Relaxed structures: Mg14YSn

One point defect at a time was put into Mg14YSn: Sn-on-Mg antisite (next to 12 Mg); Mg vacancy (next to 10 Mg and 2 Y); Mg vacancy (next to 10 Mg and 2 Sn). The perfect cell has 32 atoms. Its lattice was held, and the atoms relaxed.

A neutral Sn-on-Mg antisite (next to 12 Mg) in Mg14YSn (P-6m2), 32-atom cell, relaxed in r2SCAN:
{"group": "P3m1", "cell": {"a": 6.498, "c": 20.453}, "sites": [["Mg", "1b", "1/3", "2/3", 0.3807], ["Mg", "1b", "1/3", "2/3", 0.6202], ["Mg", "1b", "1/3", "2/3", 0.8806], ["Mg", "3d", 0.0043, 0.5022, 0.2504], ["Mg", "3d", 0.0079, 0.504, 0.7496], ["Mg", "3d", 0.3336, 0.1668, 0.3725], ["Mg", "3d", 0.3338, 0.1669, 0.8706], ["Mg", "3d", 0.3342, 0.1671, 0.1276], ["Mg", "3d", 0.336, 0.168, 0.6283], ["Mg", "3d", 0.5065, 0.013, 0.5007], ["Mg", "3d", 0.5074, 0.0148, 0.0008], ["Sn", "1a", 0, 0, 0.2486], ["Sn", "1a", 0, 0, 0.7478], ["Sn", "1b", "1/3", "2/3", 0.1226], ["Y", "1a", 0, 0, 0.5002], ["Y", "1a", 0, 0, 0.9984]]}

A neutral Sn-on-Mg antisite (next to 12 Mg) in Mg14YSn (P-6m2), 32-atom cell, relaxed in PBEsol:
{"group": "P3m1", "cell": {"a": 6.478, "c": 20.376}, "sites": [["Mg", "1b", "1/3", "2/3", 0.3801], ["Mg", "1b", "1/3", "2/3", 0.6209], ["Mg", "1b", "1/3", "2/3", 0.8797], ["Mg", "3d", 0.0045, 0.5022, 0.2502], ["Mg", "3d", 0.0076, 0.5038, 0.7497], ["Mg", "3d", 0.3327, 0.1664, 0.3731], ["Mg", "3d", 0.3333, 0.1666, 0.1272], ["Mg", "3d", 0.3333, 0.1666, 0.8711], ["Mg", "3d", 0.3352, 0.1676, 0.6279], ["Mg", "3d", 0.5058, 0.0115, 0.5007], ["Mg", "3d", 0.5067, 0.0134, 0.0003], ["Sn", "1a", 0, 0, 0.2487], ["Sn", "1a", 0, 0, 0.7481], ["Sn", "1b", "1/3", "2/3", 0.1223], ["Y", "1a", 0, 0, 0.5003], ["Y", "1a", 0, 0, 0.9986]]}

A neutral Mg vacancy (next to 10 Mg and 2 Y) in Mg14YSn (P-6m2), 32-atom cell, relaxed in r2SCAN:
{"group": "Amm2", "cell": {"a": 20.453, "b": 6.498, "c": 11.255}, "sites": [["Mg", "2b", 0.5, 0, 0.5068], ["Mg", "4c", 0.114, 0, 0.3421], ["Mg", "4c", 0.1297, 0, 0.8318], ["Mg", "4c", 0.2498, 0, 0.4982], ["Mg", "4c", 0.3713, 0, 0.8324], ["Mg", "4c", 0.3796, 0, 0.3345], ["Mg", "4d", 0, 0.2366, 0.7343], ["Mg", "4e", 0.5, 0.2412, 0.7464], ["Mg", "8f", 0.1296, 0.2477, 0.0846], ["Mg", "8f", 0.2498, 0.2412, 0.254], ["Mg", "8f", 0.3714, 0.2492, 0.5846], ["Sn", "4c", 0.2513, 0, 0.9998], ["Y", "2a", 0, 0, 0.9896], ["Y", "2b", 0.5, 0, 0.9992]]}

A neutral Mg vacancy (next to 10 Mg and 2 Y) in Mg14YSn (P-6m2), 32-atom cell, relaxed in PBEsol:
{"group": "Amm2", "cell": {"a": 20.376, "b": 6.478, "c": 11.22}, "sites": [["Mg", "2b", 0.5, 0, 0.4942], ["Mg", "4c", 0.1135, 0, 0.6564], ["Mg", "4c", 0.1293, 0, 0.1682], ["Mg", "4c", 0.2496, 0, 0.5015], ["Mg", "4c", 0.3716, 0, 0.1674], ["Mg", "4c", 0.3788, 0, 0.6656], ["Mg", "4d", 0, 0.2369, 0.2662], ["Mg", "4e", 0.5, 0.2424, 0.2532], ["Mg", "8f", 0.1288, 0.2475, 0.9156], ["Mg", "8f", 0.2495, 0.2413, 0.7461], ["Mg", "8f", 0.3717, 0.2496, 0.4156], ["Sn", "4c", 0.2511, 0, 0], ["Y", "2a", 0, 0, 0.011], ["Y", "2b", 0.5, 0, 0.001]]}

A neutral Mg vacancy (next to 10 Mg and 2 Sn) in Mg14YSn (P-6m2), 32-atom cell, relaxed in r2SCAN:
{"group": "Amm2", "cell": {"a": 20.453, "b": 6.498, "c": 11.255}, "sites": [["Mg", "2a", 0, 0, 0.496], ["Mg", "4c", 0.1214, 0, 0.8341], ["Mg", "4c", 0.1299, 0, 0.3338], ["Mg", "4c", 0.2517, 0, 0.5063], ["Mg", "4c", 0.3674, 0, 0.3258], ["Mg", "4c", 0.3777, 0, 0.8285], ["Mg", "4d", 0, 0.2437, 0.2522], ["Mg", "4e", 0.5, 0.2393, 0.2659], ["Mg", "8f", 0.122, 0.249, 0.5837], ["Mg", "8f", 0.2494, 0.2392, 0.7464], ["Mg", "8f", 0.3831, 0.2453, 0.5805], ["Sn", "2a", 0, 0, 0.0011], ["Sn", "2b", 0.5, 0, 0.002], ["Y", "4c", 0.2518, 0, 0.0012]]}

A neutral Mg vacancy (next to 10 Mg and 2 Sn) in Mg14YSn (P-6m2), 32-atom cell, relaxed in PBEsol:
{"group": "Amm2", "cell": {"a": 20.376, "b": 6.478, "c": 11.22}, "sites": [["Mg", "2a", 0, 0, 0.5037], ["Mg", "4c", 0.1219, 0, 0.1658], ["Mg", "4c", 0.1293, 0, 0.6662], ["Mg", "4c", 0.2516, 0, 0.4944], ["Mg", "4c", 0.3684, 0, 0.6732], ["Mg", "4c", 0.3772, 0, 0.1706], ["Mg", "4d", 0, 0.2441, 0.7479], ["Mg", "4e", 0.5, 0.24, 0.7352], ["Mg", "8f", 0.1224, 0.2495, 0.4165], ["Mg", "8f", 0.2495, 0.2405, 0.2533], ["Mg", "8f", 0.3824, 0.2454, 0.4196], ["Sn", "2a", 0, 0, 0.9991], ["Sn", "2b", 0.5, 0, 0.9982], ["Y", "4c", 0.2516, 0, 0.999]]}
